Relaxed structures: Bi2MnNiO6

One point defect at a time was put into Bi2MnNiO6: Ni vacancy; Mn-on-Ni antisite; F interstitial. The perfect cell has 40 atoms. Its lattice was held, and the atoms relaxed.

Bi2MnNiO6 (P21/c), spin-polarized, relaxed in r2SCAN:
{"group": "P2_1/c", "cell": {"a": 5.358, "b": 5.588, "c": 9.347, "beta": 124.77}, "sites": [["Bi", "4e", 0.2386, 0.0545, 0.7461], ["Mn", "2d", 0.5, 0, 0.5], ["Ni", "2a", 0, 0, 0], ["O", "4e", 0.1706, 0.1915, 0.4636], ["O", "4e", 0.2633, 0.7167, 0.4557], ["O", "4e", 0.3429, 0.0258, 0.2581]]}

Bi2MnNiO6 (P21/c), spin-polarized, relaxed in PBEsol:
{"group": "P2_1/c", "cell": {"a": 5.344, "b": 5.538, "c": 9.292, "beta": 124.79}, "sites": [["Bi", "4e", 0.2395, 0.055, 0.7484], ["Mn", "2d", 0.5, 0, 0.5], ["Ni", "2a", 0, 0, 0], ["O", "4e", 0.1709, 0.1957, 0.462], ["O", "4e", 0.264, 0.7145, 0.4582], ["O", "4e", 0.3396, 0.0219, 0.2564]]}

A neutral Ni vacancy in Bi2MnNiO6 (P21/c), 40-atom cell, spin-polarized, relaxed in r2SCAN:
{"group": "P-1", "cell": {"a": 7.741, "b": 7.741, "c": 9.347, "alpha": 113.24, "beta": 113.24, "gamma": 92.41}, "sites": [["Bi", "2i", 0.1517, 0.6, 0.2516], ["Bi", "2i", 0.1894, 0.101, 0.284], ["Bi", "2i", 0.3511, 0.4046, 0.7603], ["Bi", "2i", 0.3532, 0.9109, 0.7425], ["Mn", "1b", 0, 0, 0.5], ["Mn", "1h", 0.5, 0.5, 0.5], ["Mn", "2i", 0.2379, 0.7501, 0.9891], ["Ni", "1g", 0, 0.5, 0.5], ["Ni", "2i", 0.2447, 0.2469, 0.0014], ["O", "2i", 0.0196, 0.239, 0.0652], ["O", "2i", 0.0459, 0.7455, 0.4682], ["O", "2i", 0.0855, 0.0707, 0.742], ["O", "2i", 0.1741, 0.484, 0.9511], ["O", "2i", 0.1928, 0.6604, 0.7508], ["O", "2i", 0.2398, 0.4277, 0.4603], ["O", "2i", 0.2501, 0.0774, 0.5351], ["O", "2i", 0.3035, 0.8321, 0.2216], ["O", "2i", 0.3162, 0.0117, 0.039], ["O", "2i", 0.4074, 0.444, 0.2578], ["O", "2i", 0.4808, 0.7539, 0.5552], ["O", "2i", 0.4937, 0.2863, 0.9659]]}

A neutral Ni vacancy in Bi2MnNiO6 (P21/c), 40-atom cell, spin-polarized, relaxed in PBEsol:
{"group": "P-1", "cell": {"a": 7.696, "b": 7.696, "c": 9.292, "alpha": 113.34, "beta": 113.34, "gamma": 92.04}, "sites": [["Bi", "2i", 0.1552, 0.6031, 0.2542], ["Bi", "2i", 0.1871, 0.1005, 0.2795], ["Bi", "2i", 0.35, 0.4007, 0.7578], ["Bi", "2i", 0.3563, 0.9152, 0.7442], ["Mn", "1b", 0, 0, 0.5], ["Mn", "1h", 0.5, 0.5, 0.5], ["Mn", "2i", 0.2358, 0.7474, 0.9869], ["Ni", "1g", 0, 0.5, 0.5], ["Ni", "2i", 0.2452, 0.2476, 0.0014], ["O", "2i", 0.0197, 0.2424, 0.0629], ["O", "2i", 0.0412, 0.7413, 0.4673], ["O", "2i", 0.0872, 0.0738, 0.7434], ["O", "2i", 0.1775, 0.4808, 0.9487], ["O", "2i", 0.1876, 0.6565, 0.7456], ["O", "2i", 0.238, 0.4288, 0.4615], ["O", "2i", 0.2513, 0.071, 0.5358], ["O", "2i", 0.3121, 0.0116, 0.036], ["O", "2i", 0.3133, 0.8298, 0.2205], ["O", "2i", 0.4048, 0.4385, 0.2555], ["O", "2i", 0.4774, 0.7526, 0.5493], ["O", "2i", 0.4915, 0.2831, 0.9682]]}

A neutral Mn-on-Ni antisite in Bi2MnNiO6 (P21/c), 40-atom cell, spin-polarized, relaxed in r2SCAN:
{"group": "P-1", "cell": {"a": 7.741, "b": 7.741, "c": 9.347, "alpha": 113.24, "beta": 113.24, "gamma": 92.41}, "sites": [["Bi", "2i", 0.1452, 0.5905, 0.2475], ["Bi", "2i", 0.155, 0.1058, 0.252], ["Bi", "2i", 0.3434, 0.3989, 0.7491], ["Bi", "2i", 0.3515, 0.9067, 0.7559], ["Mn", "1b", 0, 0, 0.5], ["Mn", "1f", 0.5, 0, 0.5], ["Mn", "1h", 0.5, 0.5, 0.5], ["Mn", "2i", 0.2498, 0.7489, 0.9998], ["Ni", "1g", 0, 0.5, 0.5], ["Ni", "2i", 0.25, 0.2503, 0.0001], ["O", "2i", 0.0107, 0.2276, 0.0453], ["O", "2i", 0.0246, 0.7397, 0.4555], ["O", "2i", 0.0919, 0.0641, 0.7426], ["O", "2i", 0.1808, 0.4879, 0.9612], ["O", "2i", 0.1833, 0.6573, 0.7551], ["O", "2i", 0.237, 0.43, 0.4593], ["O", "2i", 0.2622, 0.0686, 0.5357], ["O", "2i", 0.3173, 0.8404, 0.2409], ["O", "2i", 0.3186, 0.0093, 0.0342], ["O", "2i", 0.4101, 0.4325, 0.2576], ["O", "2i", 0.4752, 0.7618, 0.5421], ["O", "2i", 0.491, 0.2777, 0.9589]]}

A neutral Mn-on-Ni antisite in Bi2MnNiO6 (P21/c), 40-atom cell, spin-polarized, relaxed in PBEsol:
{"group": "P-1", "cell": {"a": 7.696, "b": 7.696, "c": 9.292, "alpha": 113.34, "beta": 113.34, "gamma": 92.04}, "sites": [["Bi", "2i", 0.1451, 0.5897, 0.2481], ["Bi", "2i", 0.1538, 0.1043, 0.2477], ["Bi", "2i", 0.3431, 0.3999, 0.7501], ["Bi", "2i", 0.3516, 0.9073, 0.7552], ["Mn", "1b", 0, 0, 0.5], ["Mn", "1f", 0.5, 0, 0.5], ["Mn", "1h", 0.5, 0.5, 0.5], ["Mn", "2i", 0.2501, 0.7488, 0.9998], ["Ni", "1g", 0, 0.5, 0.5], ["Ni", "2i", 0.25, 0.2503, 0.9996], ["O", "2i", 0.0103, 0.2238, 0.0409], ["O", "2i", 0.0215, 0.7383, 0.4552], ["O", "2i", 0.0919, 0.0659, 0.7432], ["O", "2i", 0.1796, 0.6571, 0.754], ["O", "2i", 0.1823, 0.4867, 0.9609], ["O", "2i", 0.2363, 0.4337, 0.4586], ["O", "2i", 0.2685, 0.0634, 0.5377], ["O", "2i", 0.317, 0.0107, 0.0355], ["O", "2i", 0.3202, 0.841, 0.2431], ["O", "2i", 0.4108, 0.4271, 0.2566], ["O", "2i", 0.4756, 0.7669, 0.5386], ["O", "2i", 0.4904, 0.2784, 0.9604]]}

A neutral F interstitial in Bi2MnNiO6 (P21/c), 40-atom cell, spin-polarized, relaxed in r2SCAN:
41
Lattice="5.3575 5.5877 -0.0026 -5.3575 5.5877 0.0026 -5.3261 0 7.681" pbc="T T T"
Ni -0.067 5.583 0.014
O -1.079 1.797 0.194
O -1.087 7.315 0.232
O -1.655 4.379 0.485
O -3.125 2.596 1.822
Bi 0.047 3.101 1.874
O 0.389 5.39 1.945
Bi 2.724 5.892 1.928
O -2.994 8.282 1.885
O -4.942 5.508 1.958
Bi -2.677 5.931 2.029
Bi -0.018 8.69 1.982
O -1.12 1.515 3.407
O -1.537 10.083 3.434
O -0.865 7.231 3.483
Ni -2.654 2.772 3.796
O -1.55 4.544 3.838
Mn 0.086 5.544 3.837
Mn -5.408 5.621 3.786
O 1.73 6.54 3.831
Ni -2.651 8.458 3.872
O -4.357 3.958 3.991
O -4.319 9.524 4.038
O -3.867 6.692 4.107
F -1.809 6.725 5.611
Bi -3.035 5.095 5.724
O -5.765 5.711 5.672
O 0.297 5.761 5.696
Bi -5.475 2.523 5.807
O -2.471 2.53 5.794
Bi -8.143 5.603 5.777
O -2.267 8.958 5.843
Bi -5.271 8.112 5.901
O -3.8 6.887 7.212
O -4.282 3.772 7.506
O -4.217 9.487 7.452
O -1.636 4.351 7.612
Mn -8.016 2.89 7.673
Ni 0.023 5.586 7.669
O -8.941 6.665 7.651
Mn -7.99 8.327 7.669

A neutral F interstitial in Bi2MnNiO6 (P21/c), 40-atom cell, spin-polarized, relaxed in PBEsol:
41
Lattice="5.3436 5.5378 0.0022 -5.3436 5.5378 -0.0022 -5.3054 0 7.6284" pbc="T T T"
Ni -0.063 5.535 0.018
Mn -2.658 8.269 0.009
O 3.687 4.336 0.06
O -1.088 1.752 0.216
O -1.119 7.204 0.29
O -1.637 4.353 0.447
O -3.098 2.612 1.82
Bi 0.012 3.05 1.889
O 0.409 5.359 1.915
O -4.952 5.476 1.925
Bi 2.705 5.838 1.867
O -3.012 8.219 1.894
Bi -0.024 8.625 1.907
Bi -2.636 5.881 1.998
O -0.904 7.154 3.444
O -1.54 9.994 3.416
O -1.094 1.544 3.462
O -1.525 4.474 3.723
Ni -2.655 2.755 3.767
Mn 0.074 5.504 3.805
Mn -5.388 5.563 3.755
O 1.695 6.528 3.819
Ni -2.63 8.382 3.834
O -4.345 3.911 3.964
O -4.306 9.405 3.995
O -3.844 6.652 4.086
F -1.776 6.62 5.593
Bi -5.45 2.487 5.747
Bi -3.087 5.048 5.707
Bi -8.09 5.561 5.726
O -5.655 5.632 5.656
O 0.298 5.642 5.666
O -2.37 2.574 5.756
Bi -5.244 8.037 5.753
O -2.257 8.844 5.783
O -3.77 6.797 7.225
O -4.263 3.764 7.44
O -4.22 9.395 7.411
Mn -7.992 2.858 7.609
Ni 0.038 5.543 7.614
O -8.96 6.647 7.58
